Monoclinic In3AgSn from first principles

This crystal was modelled from In3CuSn (Cm; itself made from In by substitution) by replacing Cu by Ag.

How was it computed?
Structure relaxed by PBEsol in the program VASP.

Computing times, on virtual CPUs of a shared server
Method | k-points | One run
PBEsol (VASP) | 13×13×3 | 2.3 min on 2 CPUs
One run is the wall time to compute the 5-atom cell from scratch, at fixed geometry with those k-points, plus any analysis of its bands, orbitals and charges, which differs between methods.

The density of states is a broadened average over interpolated bands, and can be 20% or more from the value at the Fermi level itself.

Where are the atoms?
data_In3AgSn
_symmetry_space_group_name_H-M 'Cm'
_symmetry_Int_Tables_number 8
_cell_length_a 5.734
_cell_length_b 3.371
_cell_length_c 12.37
_cell_angle_alpha 90
_cell_angle_beta 96.86
_cell_angle_gamma 90
loop_
_atom_site_label
_atom_site_fract_x
_atom_site_fract_y
_atom_site_fract_z
Ag1 0.2066 0 0.6035
In1 0.9829 0 0.9903
In2 0.398 0 0.2038
In3 0.5879 0 0.7792
Sn1 0.8245 0 0.4231

What does the calculation predict?
Property | PBEsol
Formation energy (eV/atom) | 0.019
Volume per atom (Å³) | 23.74
Density of states at E_F (states/eV per atom) | 0.41

It has no band gap in PBEsol. The machine-learned potential PET-OMat-S has no result, as it relaxes the parent to another structure.